Relaxed structures: TiRh3

In TiRh3, every Rh atom was replaced by Cu, Ru or Ir. Each began in the structure of TiRh3, and the atoms and the lattice relaxed within its symmetry.

TiRh3 (P63/mmc), relaxed in r2SCAN+SOC:
{"group": "P6_3/mmc", "cell": {"a": 5.462, "c": 4.331}, "sites": [["Rh", "6h", 0.1663, 0.3327, 0.75], ["Ti", "2c", "1/3", "2/3", 0.25]]}

TiCu3 (P63/mmc), relaxed in r2SCAN+SOC:
{"group": "P6_3/mmc", "cell": {"a": 5.314, "c": 4.183}, "sites": [["Cu", "6h", 0.1617, 0.3235, 0.75], ["Ti", "2c", "1/3", "2/3", 0.25]]}

TiRu3 (P63/mmc), relaxed in r2SCAN+SOC:
{"group": "P6_3/mmc", "cell": {"a": 5.494, "c": 4.282}, "sites": [["Ru", "6h", 0.1681, 0.3362, 0.75], ["Ti", "2c", "1/3", "2/3", 0.25]]}

TiCu3 (P63/mmc), held on the lattice of TiRh3, relaxed in r2SCAN:
{"group": "P6_3/mmc", "cell": {"a": 5.462, "c": 4.331}, "sites": [["Cu", "6h", 0.1617, 0.3234, 0.75], ["Ti", "2c", "1/3", "2/3", 0.25]]}

TiCu3 (P63/mmc), held on the lattice of TiRh3, relaxed in PBEsol:
{"group": "P6_3/mmc", "cell": {"a": 5.428, "c": 4.313}, "sites": [["Cu", "6h", 0.162, 0.3239, 0.75], ["Ti", "2c", "1/3", "2/3", 0.25]]}

TiCu3 (P63/mmc), held on the lattice of TiRh3, relaxed in r2SCAN+SOC:
{"group": "P6_3/mmc", "cell": {"a": 5.462, "c": 4.332}, "sites": [["Cu", "6h", 0.1617, 0.3234, 0.75], ["Ti", "2c", "1/3", "2/3", 0.25]]}
